Orthorhombic Ga3PNSb from first principles

Ga3PNSb was modelled from Ga3PAsSb (Imm2; itself made from GaP by substitution) by replacing As by N.

Method
We optimised the atoms and lattice with plane-wave PBE in VASP, keeping the symmetry. For comparison we relaxed it with the machine-learned potential PET-OMat-S.

Computing times, on virtual CPUs of a shared server
Method | k-points | One run
PBE (VASP) | 9×9×9 | 4.6 min on 2 CPUs
PET-OMat-S | n/a | under 1 s on 1 CPU
One run is the wall time to compute the 6-atom cell from scratch, at fixed geometry with those k-points, plus any analysis of its bands, orbitals and charges, which differs between methods.

The density of states is a broadened average over interpolated bands, and can be 20% or more from the value at the Fermi level itself. The formation energy's elemental references include orthorhombic P.

Structure
The crystal is orthorhombic (Imm2). Its primitive cell in extended XYZ format, in Å:
6
Lattice="0 -3.727 0 -3.9007 0 0 1.9504 -1.8635 -8.2638" pbc="T T T"
P 0 -1.863 -7.174
Ga 0 -3.727 -0.279
Ga 0 -3.727 -5.752
Ga -1.95 -1.863 -2.154
N 0 -1.863 -1.253
Sb -1.95 -3.727 -4.047

Stability
At 0 K, PET-OMat-S finds no imaginary vibration in a supercell of 24 atoms.

Properties
Formation energy (eV/atom): PBE gives −0.027, PET-OMat-S gives −0.054
Volume per atom (Å³): PBE gives 20.02, PET-OMat-S gives 19.99
Bulk modulus (GPa): PET-OMat-S gives 73
Density of states at E_F (states/eV per atom): PBE gives 0.22

It has no band gap in PBE, and the states at the Fermi level are mainly Ga s, Sb p and Ga p.